Relaxed structures from a DFT study of interstitial Ta in BN (P63/mmc)

They can include metastable forms and reference structures, such as a clean host or a free molecule. Learned potentials proposed many of the starting structures, and made any amorphous part.

A periodic cell (B48N48Ta, net moment 1 μB), relaxed in HSE06:
97
Lattice="3.7508 -6.4965 6.5286 -7.5016 0 6.5286 -5.001 -8.662 0" pbc="T T T"
B -1.25 -5.052 1.633
B -2.49 -7.212 1.694
N -2.502 -5.773 1.662
B -3.754 -5.042 1.692
N -3.757 -3.605 1.664
N -1.252 -3.608 1.66
B -2.511 -2.888 1.691
B 0.001 -2.898 1.69
N -2.53 -1.458 1.749
B -3.716 -9.403 1.779
N -6.252 -7.938 1.816
N -3.749 -7.939 1.818
B -5.001 -7.18 1.781
N -5.003 -5.74 1.75
N 0.001 -1.445 1.818
B -1.282 -0.739 1.779
B -0.014 -5.765 4.848
N 1.217 -5.033 4.779
B -6.252 -3.622 4.845
B -4.992 -1.449 4.836
B -3.766 -12.263 4.857
N -5.01 -11.541 4.908
N -2.504 -11.549 4.885
B -7.504 -10.103 4.923
B -5.005 -10.101 4.941
B -2.502 -10.105 4.925
N -8.754 -9.38 4.884
N -6.254 -9.382 4.948
N -1.25 -9.383 4.924
B -8.742 -7.933 4.852
B -6.247 -7.94 4.935
B -3.749 -7.941 4.948
B -1.251 -7.939 4.915
N -7.492 -7.218 4.898
N -4.997 -7.22 4.948
N -2.5 -7.217 4.929
N -0.002 -7.214 4.873
B -7.498 -5.776 4.884
B -5 -5.778 4.925
B -2.506 -5.773 4.92
N -6.248 -5.061 4.897
N -3.754 -5.051 4.923
N -1.262 -5.048 4.897
B -3.754 -3.608 4.91
B -1.257 -3.605 4.911
N -5.004 -2.887 4.873
N -2.506 -2.884 4.926
N -3.751 -9.384 4.951
N -6.247 -12.273 8.128
B -7.495 -11.552 8.143
B -4.999 -11.548 8.143
N -4.999 -10.105 8.13
B -6.247 -9.384 8.133
B -3.753 -9.378 8.129
N -6.253 -7.939 8.124
N -3.756 -7.937 8.106
B -7.502 -7.218 8.138
B -5.004 -7.215 8.106
B -2.506 -7.217 8.119
N -7.503 -5.774 8.13
N -5.002 -5.773 8.102
N -2.499 -5.775 8.105
B -6.251 -5.051 8.129
B -3.748 -5.056 8.113
B -1.249 -5.053 8.131
N -3.742 -3.616 8.145
B -3.76 -13.708 8.218
N -3.749 -12.27 8.181
B -2.501 -11.535 8.208
N -7.491 -10.109 8.157
N -2.505 -10.096 8.157
B -8.739 -9.391 8.205
B -1.255 -9.38 8.17
N -8.752 -7.942 8.181
N -1.26 -7.939 8.156
B -0.011 -7.224 8.202
N 0.001 -5.776 8.17
N -6.249 -3.607 8.169
B -4.987 -2.893 8.197
N -9.969 -10.124 8.275
N -8.754 -13.711 11.236
N -5.004 -7.218 11.236
N -2.5 -7.219 11.237
B -7.471 -14.417 11.274
N -6.223 -13.699 11.305
N -3.75 -9.416 11.303
B -3.752 -7.976 11.272
B -5.036 -5.754 11.275
B -8.754 -12.258 11.364
B -6.242 -12.269 11.363
N -4.997 -11.551 11.39
N -7.5 -11.549 11.394
B -7.503 -10.105 11.421
B -4.998 -10.114 11.361
N -6.251 -9.384 11.392
B -6.264 -7.945 11.359
Ta -3.75 -6.496 13.054

A periodic cell (B48N48Ta, charge -1), relaxed in HSE06:
97
Lattice="3.7508 -6.4965 6.5286 -7.5016 0 6.5286 -5.001 -8.662 0" pbc="T T T"
B -1.254 -5.05 1.62
B -2.503 -7.218 1.682
N -2.506 -5.772 1.653
B -3.759 -5.042 1.696
N -3.758 -3.604 1.665
N -1.255 -3.607 1.653
B -2.511 -2.885 1.699
B -0.002 -2.884 1.677
B -3.723 -9.399 1.762
B -5.001 -7.188 1.778
N -5.004 -5.738 1.771
N -2.532 -1.458 1.778
B -1.275 -0.736 1.794
N -6.25 -7.94 1.862
N -3.752 -7.94 1.854
N 0 -1.443 1.859
B -0.011 -5.765 4.839
N 1.213 -5.03 4.751
B -6.255 -3.619 4.838
B -5.008 -1.44 4.848
B -3.764 -12.265 4.85
N -2.504 -11.55 4.894
N -5.013 -11.542 4.914
B -7.509 -10.099 4.935
B -5.006 -10.102 4.949
B -2.501 -10.108 4.937
N -8.758 -9.379 4.898
N -1.247 -9.384 4.938
B -8.745 -7.932 4.851
B -6.248 -7.94 4.939
B -1.247 -7.939 4.925
N -7.493 -7.218 4.903
N -2.499 -7.217 4.936
N 0 -7.214 4.879
B -7.496 -5.777 4.885
B -5.001 -5.779 4.931
B -2.506 -5.772 4.923
N -6.247 -5.06 4.901
N -3.755 -5.051 4.928
N -1.263 -5.046 4.895
B -3.758 -3.606 4.917
B -1.26 -3.603 4.914
N -5.006 -2.886 4.878
N -2.509 -2.881 4.936
N -6.255 -9.382 4.966
N -3.751 -9.385 4.967
B -3.748 -7.942 4.953
N -4.997 -7.221 4.96
Ta -12.491 -8.664 6.531
N -6.244 -12.274 8.12
B -7.494 -11.553 8.14
B -4.994 -11.552 8.137
N -5 -10.107 8.125
B -6.246 -9.383 8.129
B -3.753 -9.378 8.121
N -6.254 -7.938 8.115
N -3.755 -7.937 8.093
B -7.507 -7.218 8.126
B -5.003 -7.215 8.099
B -2.505 -7.215 8.116
N -7.504 -5.773 8.113
N -5.004 -5.773 8.083
N -2.498 -5.774 8.091
B -3.748 -5.056 8.105
B -1.244 -5.056 8.123
B -6.252 -5.046 8.114
N -3.74 -3.616 8.139
B -3.746 -13.717 8.209
N -3.745 -12.271 8.175
B -2.498 -11.536 8.214
N -7.489 -10.11 8.158
N -2.506 -10.094 8.153
B -8.742 -9.394 8.21
B -1.256 -9.379 8.17
N -8.754 -7.944 8.171
N -1.261 -7.939 8.154
B -0.008 -7.224 8.211
N 0.003 -5.778 8.164
N -6.249 -3.604 8.155
B -4.987 -2.89 8.198
N -9.967 -10.126 8.292
N -8.755 -13.716 11.195
N -5.001 -7.215 11.188
N -2.505 -7.216 11.198
B -7.476 -14.42 11.292
N -6.22 -13.696 11.291
N -3.75 -9.418 11.279
B -3.751 -7.969 11.267
B -5.031 -5.757 11.266
B -8.754 -12.275 11.377
B -6.242 -12.27 11.362
N -7.501 -11.551 11.404
N -4.993 -11.553 11.391
B -7.497 -10.107 11.434
B -4.996 -10.114 11.356
N -6.248 -9.382 11.399
B -6.249 -7.936 11.369

A periodic cell (B48N48Ta, charge +5), relaxed in HSE06:
97
Lattice="3.7508 -6.4965 6.5286 -7.5016 0 6.5286 -5.001 -8.662 0" pbc="T T T"
Ta -0.561 -0.328 0.353
B -2.481 -7.226 1.552
N -2.509 -5.797 1.573
B -1.245 -5.092 1.6
N -3.72 -3.59 1.609
B -2.47 -2.903 1.629
N -3.803 -7.982 1.652
B -3.725 -5.032 1.65
N -1.24 -3.635 1.66
N -2.397 -1.391 1.66
N -4.987 -5.742 1.78
B 0.014 -2.984 1.771
B -3.659 -9.425 1.943
N -6.244 -7.911 1.913
B -4.971 -7.126 1.944
N 0.026 -1.468 1.911
B -6.315 -9.426 2.544
N -6.262 -9.381 4.166
B -7.537 -10.128 4.642
B -4.96 -10.115 4.609
B -6.247 -7.889 4.609
N -4.993 -11.529 4.748
N -3.75 -9.376 4.73
N -4.998 -7.214 4.719
N -8.745 -9.383 4.841
B -8.74 -7.936 4.844
B -3.737 -7.925 4.78
N -7.492 -7.217 4.764
N -2.498 -7.211 4.84
N 0.002 -7.212 4.837
B -0.014 -5.77 4.814
N -1.239 -5.041 4.832
N 1.256 -5.038 4.82
B -1.241 -3.606 4.778
N -2.489 -2.875 4.769
B -3.742 -12.237 4.872
B -2.49 -10.093 4.894
N -1.248 -9.377 4.91
B -1.258 -7.937 4.86
B -7.491 -5.764 4.863
B -4.987 -5.761 4.862
B -2.493 -5.767 4.859
N -6.24 -5.049 4.887
N -3.739 -5.046 4.891
B -6.223 -3.622 4.911
B -3.736 -3.612 4.895
N -2.496 -11.54 4.977
N -4.988 -2.882 4.965
B -4.966 -1.465 5.017
B -1.25 -12.234 5.081
N -6.277 -0.723 5.13
N -7.5 -10.122 8.14
N -4.999 -10.11 8.13
B -6.251 -9.398 8.123
B -3.749 -9.389 8.145
B -1.236 -9.378 8.146
N -8.768 -7.963 8.091
N -6.256 -7.958 8.119
N -1.218 -7.935 8.138
B -7.501 -7.242 8.102
B -5.002 -7.241 8.145
N -7.506 -5.801 8.122
N -6.255 -12.277 8.165
N -3.75 -12.259 8.229
B -7.505 -11.563 8.171
B -5.017 -11.541 8.165
B -2.505 -11.522 8.245
N -2.486 -10.099 8.169
B -8.727 -9.403 8.178
N -3.742 -7.951 8.171
B -2.493 -7.223 8.151
B 0.002 -7.197 8.162
N -5.003 -5.8 8.197
N -2.503 -5.787 8.181
N -0.001 -5.766 8.207
B -6.251 -5.095 8.172
B -3.754 -5.074 8.181
B -1.273 -5.048 8.177
N -6.246 -3.642 8.247
N -3.752 -3.632 8.208
B -3.812 -13.662 8.3
N -9.978 -10.135 8.316
B -4.986 -2.93 8.267
B -3.71 -7.991 11.281
B -5.023 -5.713 11.284
N -4.996 -11.547 11.428
B -5.01 -10.119 11.383
N -6.251 -9.386 11.395
N -3.741 -9.386 11.366
B -6.305 -7.97 11.358
N -4.992 -7.212 11.432
B -7.464 -14.417 11.535
N -6.244 -13.715 11.472
B -6.245 -12.259 11.478
N -7.503 -11.553 11.54
B -7.512 -10.106 11.453
N -8.769 -13.746 11.691

A periodic cell (B48N48Ta, charge +4, net moment 1 μB), relaxed in HSE06:
97
Lattice="3.7508 -6.4965 6.5286 -7.5016 0 6.5286 -5.001 -8.662 0" pbc="T T T"
Ta -0.412 -0.288 0.322
B -2.483 -7.225 1.593
N -2.508 -5.795 1.605
B -1.247 -5.084 1.625
N -3.727 -3.596 1.636
N -3.793 -7.976 1.698
B -3.732 -5.036 1.668
N -1.245 -3.633 1.71
B -2.48 -2.895 1.699
N -4.991 -5.748 1.781
B 0.006 -2.965 1.81
N -2.429 -1.412 1.771
N -6.239 -7.925 1.93
B -3.672 -9.427 1.971
B -4.984 -7.139 1.956
N 0.016 -1.465 1.971
B -6.302 -9.417 2.534
N -6.258 -9.379 4.217
B -4.967 -10.114 4.632
B -6.248 -7.897 4.63
B -7.53 -10.125 4.65
N -4.996 -11.531 4.765
N -8.746 -9.384 4.822
N -3.75 -9.377 4.759
B -8.741 -7.937 4.824
B -3.74 -7.928 4.806
N -7.493 -7.218 4.773
N -5 -7.215 4.754
B -0.012 -5.768 4.817
N -1.245 -5.042 4.844
N 1.245 -5.035 4.795
B -1.244 -3.606 4.792
N -2.492 -2.875 4.785
B -3.746 -12.247 4.857
B -2.491 -10.096 4.899
N -1.248 -9.378 4.921
B -1.255 -7.937 4.879
N -2.499 -7.212 4.861
N 0.003 -7.212 4.851
B -7.494 -5.765 4.862
B -4.991 -5.763 4.874
B -2.496 -5.767 4.875
N -6.243 -5.05 4.887
N -3.743 -5.047 4.902
B -6.232 -3.62 4.889
B -3.74 -3.611 4.891
N -4.992 -2.882 4.933
N -2.496 -11.543 4.955
B -4.973 -1.462 4.959
N -6.254 -12.278 8.146
B -5.013 -11.547 8.147
N -7.5 -10.12 8.128
N -4.999 -10.112 8.108
B -6.25 -9.397 8.109
B -3.75 -9.39 8.126
N -8.765 -7.96 8.109
N -6.255 -7.956 8.099
N -3.745 -7.949 8.139
B -7.501 -7.238 8.101
B -5.002 -7.236 8.115
B -2.493 -7.225 8.136
N -7.506 -5.796 8.122
N -3.749 -12.268 8.214
B -7.504 -11.563 8.153
B -2.506 -11.529 8.235
N -2.49 -10.102 8.159
B -8.731 -9.401 8.183
B -1.239 -9.38 8.158
N -1.225 -7.938 8.152
B 0.007 -7.208 8.219
N -5.004 -5.794 8.155
N -2.501 -5.786 8.161
N 0 -5.771 8.233
B -6.253 -5.085 8.159
B -3.753 -5.071 8.152
B -1.264 -5.052 8.171
N -6.251 -3.633 8.243
N -3.752 -3.63 8.185
B -3.796 -13.682 8.306
N -9.98 -10.133 8.325
B -4.989 -2.924 8.259
N -3.744 -9.39 11.341
B -3.728 -7.987 11.252
B -5.033 -5.728 11.292
N -6.244 -13.714 11.432
N -4.997 -11.548 11.422
B -5.008 -10.116 11.377
N -6.25 -9.383 11.402
B -6.293 -7.961 11.367
N -4.986 -7.211 11.395
B -7.469 -14.417 11.465
B -6.246 -12.26 11.457
N -7.502 -11.552 11.516
B -7.508 -10.104 11.457
N -8.766 -13.739 11.62
B -8.752 -12.239 11.563
N -2.523 -7.218 11.567

A periodic cell (B48N48Ta, charge +3, net moment 2 μB), relaxed in DD-RSH-CAM:
97
Lattice="3.7508 -6.4965 6.5286 -7.5016 0 6.5286 -5.001 -8.662 0" pbc="T T T"
B -2.467 -7.201 1.707
N -2.499 -5.776 1.684
B -1.242 -5.057 1.652
B -3.74 -5.042 1.734
N -3.748 -3.61 1.694
N -1.247 -3.608 1.681
B -2.505 -2.901 1.732
B 0.002 -2.923 1.698
N -6.24 -7.945 1.775
N -3.762 -7.948 1.782
N -5 -5.757 1.816
N -2.515 -1.452 1.816
N 0.001 -1.429 1.775
B -5.003 -7.157 1.935
B -1.304 -0.748 1.933
B -3.703 -9.41 1.968
N 1.245 -5.049 4.731
B -3.758 -12.255 4.83
B -8.736 -7.939 4.814
B -0.02 -5.776 4.824
B -6.244 -3.624 4.813
B -4.966 -1.465 4.829
N -4.999 -11.548 4.889
N -2.501 -11.547 4.865
B -7.497 -10.112 4.907
B -5.004 -10.105 4.922
B -2.502 -10.097 4.908
N -8.753 -9.381 4.864
N -6.252 -9.382 4.902
N -3.753 -9.382 4.901
N -1.253 -9.381 4.91
B -6.251 -7.938 4.916
B -3.752 -7.936 4.933
B -1.261 -7.939 4.904
N -7.501 -7.216 4.868
N -5.003 -7.217 4.912
N -2.504 -7.216 4.92
N -0.002 -7.217 4.856
B -7.503 -5.772 4.857
B -5.001 -5.772 4.916
B -2.505 -5.772 4.921
N -6.253 -5.053 4.877
N -3.753 -5.052 4.926
N -1.251 -5.053 4.893
B -3.744 -3.614 4.909
B -1.251 -3.61 4.905
N -5.004 -2.888 4.864
N -2.499 -2.888 4.919
Ta -12.497 -8.659 6.527
N -6.253 -12.269 8.135
B -7.501 -11.547 8.149
B -5.009 -11.543 8.145
N -5 -10.105 8.128
B -6.249 -9.384 8.133
B -3.752 -9.384 8.138
N -6.249 -7.941 8.134
N -3.751 -7.94 8.143
B -7.491 -7.217 8.149
B -5.001 -7.22 8.121
B -2.502 -7.219 8.138
N -7.501 -5.775 8.143
B -6.25 -5.061 8.144
B -3.749 -5.052 8.131
B -1.256 -5.045 8.147
B -3.786 -13.692 8.226
N -3.75 -12.27 8.191
B -2.51 -11.533 8.241
N -7.503 -10.103 8.16
N -2.5 -10.104 8.178
B -8.732 -9.379 8.229
B -1.251 -9.384 8.198
N -8.751 -7.938 8.197
N -1.252 -7.94 8.187
B -0.017 -7.217 8.241
N -4.999 -5.775 8.152
N -2.501 -5.775 8.152
N 0 -5.775 8.191
N -6.252 -3.61 8.188
N -3.753 -3.609 8.164
B -4.995 -2.902 8.222
N -9.996 -10.108 8.322
B -7.451 -14.41 11.123
B -3.75 -7.997 11.12
B -5.049 -5.747 11.08
N -6.239 -13.706 11.239
N -3.753 -9.398 11.238
N -8.755 -13.726 11.277
B -6.248 -12.257 11.322
B -5.012 -10.114 11.32
B -6.287 -7.956 11.345
N -4.993 -7.209 11.271
N -2.511 -7.212 11.28
B -8.754 -12.232 11.355
N -7.504 -11.548 11.372
N -5.005 -11.546 11.36
B -7.512 -10.099 11.401
N -6.254 -9.381 11.369

A periodic cell (B48N48Ta, charge +2, net moment 3 μB), relaxed in DD-RSH-CAM:
97
Lattice="3.7508 -6.4965 6.5286 -7.5016 0 6.5286 -5.001 -8.662 0" pbc="T T T"
B -2.475 -7.205 1.726
N -2.501 -5.775 1.695
B -1.246 -5.055 1.659
B -3.745 -5.043 1.737
N -3.751 -3.608 1.693
N -1.25 -3.607 1.691
B -2.506 -2.896 1.734
B 0.001 -2.913 1.718
N -6.242 -7.944 1.811
N -3.759 -7.945 1.816
N -5.001 -5.757 1.814
N -2.516 -1.451 1.811
N 0 -1.432 1.813
B -3.707 -9.408 1.922
B -5.001 -7.169 1.926
B -1.292 -0.744 1.923
N 1.232 -5.042 4.723
B -3.76 -12.259 4.828
B -8.74 -7.939 4.819
B -0.017 -5.772 4.819
B -6.246 -3.62 4.814
B -4.979 -1.457 4.816
N -2.501 -11.55 4.864
N -5.003 -11.546 4.898
B -7.5 -10.109 4.916
B -5.002 -10.104 4.937
B -2.501 -10.101 4.913
N -8.755 -9.382 4.865
N -6.253 -9.383 4.927
N -3.75 -9.383 4.93
N -1.25 -9.383 4.91
B -6.251 -7.939 4.931
B -3.75 -7.938 4.947
B -1.256 -7.94 4.905
N -7.5 -7.217 4.881
N -5.001 -7.217 4.934
N -2.501 -7.218 4.927
N 0 -7.216 4.851
B -7.5 -5.774 4.863
B -5 -5.773 4.925
B -2.504 -5.774 4.924
N -6.252 -5.053 4.884
N -3.752 -5.051 4.929
N -1.254 -5.052 4.893
B -3.748 -3.611 4.911
B -1.253 -3.608 4.909
N -5.004 -2.885 4.859
N -2.502 -2.886 4.925
Ta 3.75 -6.496 6.528
N -6.251 -12.27 8.129
B -7.5 -11.548 8.145
B -5.005 -11.545 8.143
N -5.001 -10.106 8.124
B -6.249 -9.383 8.129
B -3.753 -9.383 8.129
N -6.252 -7.939 8.126
N -3.752 -7.939 8.12
B -7.497 -7.216 8.149
B -5.002 -7.218 8.106
B -2.502 -7.217 8.122
N -7.503 -5.773 8.143
N -5.002 -5.774 8.124
N -2.5 -5.774 8.127
B -6.252 -5.055 8.14
B -3.751 -5.053 8.116
B -1.253 -5.047 8.138
B -3.774 -13.7 8.238
N -3.749 -12.272 8.195
B -2.507 -11.536 8.24
N -7.499 -10.105 8.16
N -2.501 -10.103 8.17
B -8.736 -9.385 8.234
B -1.252 -9.383 8.191
N -8.752 -7.94 8.203
N -1.253 -7.939 8.172
B -0.013 -7.217 8.235
N 0.002 -5.774 8.188
N -6.252 -3.606 8.19
N -3.75 -3.611 8.156
B -4.993 -2.897 8.225
N -9.986 -10.115 8.331
B -7.461 -14.412 11.13
B -3.752 -7.987 11.127
B -5.046 -5.748 11.132
N -8.753 -13.725 11.241
N -6.237 -13.706 11.243
N -3.751 -9.4 11.239
N -4.993 -7.211 11.237
N -2.511 -7.212 11.242
B -6.247 -12.261 11.319
B -8.754 -12.244 11.336
B -5.008 -10.114 11.316
B -6.277 -7.951 11.328
N -7.503 -11.55 11.362
N -5.002 -11.548 11.361
B -7.507 -10.102 11.394
N -6.252 -9.381 11.358

A periodic cell (B48N48Ta, charge +1, net moment 2 μB), relaxed in DD-RSH-CAM:
97
Lattice="3.7508 -6.4965 6.5286 -7.5016 0 6.5286 -5.001 -8.662 0" pbc="T T T"
B -1.252 -5.054 1.646
B -2.483 -7.213 1.71
N -2.503 -5.778 1.674
B -3.752 -5.041 1.703
N -3.753 -3.603 1.677
N -1.25 -3.607 1.676
B -2.508 -2.893 1.715
B 0 -2.903 1.695
N -6.247 -7.95 1.803
N -3.752 -7.953 1.805
B -5 -7.176 1.771
N -5.001 -5.742 1.754
N -2.522 -1.453 1.792
N 0.003 -1.434 1.793
B -3.705 -9.403 1.878
B -1.29 -0.739 1.877
N 1.225 -5.036 4.737
B -3.76 -12.259 4.838
B -8.738 -7.936 4.826
B -0.018 -5.768 4.823
B -6.254 -3.623 4.841
B -4.986 -1.451 4.826
N -5.006 -11.544 4.9
N -2.5 -11.55 4.873
B -7.502 -10.107 4.912
B -5 -10.102 4.936
B -2.499 -10.103 4.916
N -8.754 -9.38 4.864
N -6.252 -9.386 4.931
N -3.748 -9.383 4.934
N -1.248 -9.383 4.912
B -6.247 -7.942 4.929
B -3.751 -7.939 4.943
B -1.255 -7.94 4.903
N -7.494 -7.22 4.885
N -5 -7.219 4.941
N -2.501 -7.218 4.921
N -0.004 -7.214 4.851
B -7.499 -5.777 4.874
B -4.999 -5.777 4.922
B -2.507 -5.774 4.917
N -6.249 -5.061 4.892
N -3.753 -5.048 4.923
N -1.259 -5.05 4.889
B -3.754 -3.607 4.908
B -1.255 -3.607 4.905
N -5.008 -2.884 4.87
N -2.504 -2.885 4.92
Ta 3.746 -6.497 6.525
N -6.248 -12.272 8.134
B -7.497 -11.55 8.149
B -4.999 -11.549 8.146
N -5.001 -10.107 8.13
B -6.247 -9.382 8.136
B -3.754 -9.38 8.132
N -6.252 -7.938 8.132
N -3.753 -7.937 8.113
B -5.002 -7.217 8.111
B -2.506 -7.215 8.125
N -7.505 -5.773 8.141
N -5.005 -5.773 8.12
N -2.5 -5.771 8.123
B -6.254 -5.053 8.138
B -3.752 -5.055 8.118
B -1.25 -5.05 8.142
B -3.765 -13.707 8.228
N -3.746 -12.273 8.184
B -2.5 -11.533 8.213
N -7.494 -10.107 8.164
N -2.504 -10.096 8.162
B -8.735 -9.387 8.23
B -1.254 -9.38 8.18
N -8.75 -7.942 8.203
N -1.258 -7.936 8.169
B -7.498 -7.216 8.151
B -0.014 -7.22 8.227
N 0.002 -5.776 8.189
N -6.253 -3.606 8.181
N -3.746 -3.613 8.154
B -4.992 -2.899 8.216
N -9.977 -10.121 8.317
B -7.462 -14.419 11.176
N -5.002 -7.204 11.249
B -5.046 -5.753 11.176
N -8.754 -13.721 11.261
N -6.231 -13.704 11.261
B -6.245 -12.264 11.338
N -3.752 -9.414 11.3
B -3.753 -7.979 11.282
B -6.272 -7.944 11.344
N -2.505 -7.207 11.251
B -8.752 -12.253 11.36
N -5 -11.552 11.377
N -7.502 -11.549 11.378
B -7.501 -10.103 11.408
B -5.001 -10.115 11.351
N -6.25 -9.379 11.38

A periodic cell (B48N48Ta, net moment 1 μB), relaxed in DD-RSH-CAM:
97
Lattice="3.7508 -6.4965 6.5286 -7.5016 0 6.5286 -5.001 -8.662 0" pbc="T T T"
B -1.25 -5.052 1.642
B -2.49 -7.212 1.697
N -2.502 -5.773 1.669
N -5.003 -5.741 1.75
B -3.755 -5.042 1.696
N -3.756 -3.606 1.668
N -1.252 -3.608 1.667
B -2.511 -2.888 1.695
B 0.001 -2.898 1.694
N -2.53 -1.457 1.749
B -3.717 -9.402 1.777
N -6.252 -7.938 1.814
N -3.749 -7.939 1.815
B -5.001 -7.18 1.78
N 0.001 -1.445 1.816
B -1.282 -0.739 1.779
B -8.742 -7.932 4.848
B -0.013 -5.765 4.848
N 1.218 -5.033 4.781
B -6.253 -3.622 4.843
B -4.991 -1.449 4.834
B -3.765 -12.264 4.854
N -5.01 -11.541 4.904
N -2.504 -11.549 4.878
B -7.504 -10.104 4.915
B -5.005 -10.101 4.933
B -2.502 -10.105 4.916
N -8.753 -9.38 4.878
N -6.254 -9.382 4.939
N -3.751 -9.384 4.942
N -1.251 -9.382 4.914
B -6.247 -7.94 4.928
B -3.749 -7.941 4.94
B -1.252 -7.939 4.909
N -7.493 -7.218 4.893
N -4.997 -7.22 4.941
N -2.501 -7.217 4.924
N -0.002 -7.214 4.869
B -7.499 -5.776 4.88
B -5 -5.778 4.92
B -2.506 -5.772 4.917
N -6.248 -5.06 4.893
N -3.754 -5.051 4.92
N -1.261 -5.048 4.895
B -3.753 -3.608 4.906
B -1.257 -3.605 4.907
N -5.004 -2.888 4.869
N -2.505 -2.884 4.919
N -6.247 -12.273 8.134
B -7.496 -11.552 8.146
B -4.999 -11.548 8.148
N -4.999 -10.105 8.134
B -6.247 -9.384 8.136
B -3.753 -9.379 8.133
N -6.252 -7.939 8.129
N -3.756 -7.937 8.113
B -7.502 -7.218 8.145
B -5.003 -7.215 8.113
B -2.506 -7.217 8.126
N -7.502 -5.774 8.14
N -5.002 -5.773 8.112
N -2.499 -5.775 8.115
B -6.251 -5.051 8.138
B -3.748 -5.056 8.121
B -1.249 -5.053 8.139
B -3.761 -13.708 8.22
N -3.749 -12.269 8.185
B -2.5 -11.535 8.21
N -7.492 -10.108 8.158
N -2.505 -10.096 8.161
B -8.739 -9.391 8.206
B -1.254 -9.38 8.174
N -8.751 -7.942 8.184
N -1.26 -7.939 8.161
B -0.011 -7.224 8.205
N 0.001 -5.776 8.176
N -6.249 -3.607 8.176
N -3.743 -3.616 8.15
B -4.988 -2.893 8.2
N -9.971 -10.123 8.272
N -8.754 -13.711 11.239
N -5.004 -7.218 11.239
N -2.5 -7.219 11.24
B -7.472 -14.418 11.275
N -6.224 -13.7 11.305
N -3.75 -9.415 11.304
B -3.752 -7.975 11.273
B -5.035 -5.755 11.277
B -8.754 -12.257 11.36
B -6.242 -12.269 11.359
N -4.997 -11.551 11.386
N -7.5 -11.549 11.386
B -7.503 -10.104 11.412
B -4.998 -10.114 11.358
N -6.251 -9.384 11.385
B -6.264 -7.945 11.357
Ta -3.75 -6.496 13.054

A periodic cell (B48N48Ta, charge -1), relaxed in DD-RSH-CAM:
97
Lattice="3.7508 -6.4965 6.5286 -7.5016 0 6.5286 -5.001 -8.662 0" pbc="T T T"
B -1.255 -5.049 1.632
B -2.506 -7.219 1.687
N -2.505 -5.773 1.663
B -3.758 -5.043 1.7
N -3.758 -3.604 1.671
N -1.252 -3.606 1.663
B -2.511 -2.885 1.702
B 0 -2.881 1.684
B -3.721 -9.4 1.765
B -5.001 -7.186 1.777
N -5.004 -5.737 1.772
N -2.532 -1.458 1.776
B -1.276 -0.736 1.788
N -6.248 -7.941 1.857
N -3.754 -7.942 1.852
N 0.001 -1.44 1.856
B -3.765 -12.267 4.849
B -8.745 -7.931 4.847
B -0.011 -5.764 4.84
N 1.215 -5.032 4.754
B -6.255 -3.619 4.837
B -5.008 -1.44 4.843
N -2.504 -11.551 4.885
N -5.012 -11.54 4.908
B -7.509 -10.1 4.926
B -5.007 -10.101 4.941
B -2.5 -10.109 4.925
N -8.757 -9.379 4.888
N -1.248 -9.384 4.926
B -6.247 -7.938 4.933
B -3.747 -7.943 4.946
B -1.247 -7.939 4.916
N -7.492 -7.217 4.897
N -2.498 -7.216 4.931
N 0 -7.213 4.872
B -7.497 -5.776 4.882
B -5.001 -5.78 4.926
B -2.507 -5.771 4.92
N -6.247 -5.061 4.896
N -3.755 -5.05 4.925
N -1.263 -5.047 4.894
B -3.758 -3.605 4.912
B -1.259 -3.603 4.91
N -5.007 -2.886 4.873
N -2.508 -2.882 4.929
N -6.256 -9.38 4.955
N -3.75 -9.386 4.958
N -4.995 -7.221 4.953
Ta 3.742 -6.498 6.525
N -6.244 -12.275 8.126
B -7.493 -11.554 8.144
B -4.994 -11.552 8.143
N -4.998 -10.106 8.128
B -6.246 -9.383 8.133
B -3.753 -9.377 8.127
N -6.255 -7.938 8.121
N -3.757 -7.935 8.101
B -7.508 -7.218 8.135
B -5.005 -7.214 8.106
B -2.505 -7.217 8.122
N -7.505 -5.773 8.126
N -5.004 -5.771 8.095
N -2.497 -5.775 8.1
B -3.747 -5.057 8.113
B -1.244 -5.057 8.132
B -6.253 -5.047 8.126
N -3.74 -3.617 8.145
B -3.745 -13.718 8.213
N -3.746 -12.272 8.182
B -2.498 -11.536 8.216
N -7.488 -10.11 8.158
N -2.506 -10.094 8.157
B -8.741 -9.394 8.21
B -1.255 -9.379 8.173
N -8.755 -7.944 8.178
N -1.26 -7.938 8.16
B -0.007 -7.225 8.213
N 0.004 -5.778 8.172
N -6.249 -3.604 8.166
B -4.987 -2.891 8.201
N -9.965 -10.126 8.292
N -8.755 -13.716 11.199
N -5 -7.216 11.196
N -2.505 -7.216 11.201
B -7.476 -14.42 11.287
N -6.22 -13.698 11.287
N -3.749 -9.418 11.279
B -3.751 -7.969 11.27
B -5.03 -5.757 11.271
B -8.753 -12.275 11.37
B -6.242 -12.272 11.357
N -7.5 -11.551 11.393
N -4.995 -11.552 11.384
B -7.498 -10.107 11.421
B -4.995 -10.113 11.352
N -6.248 -9.384 11.389
B -6.249 -7.938 11.363
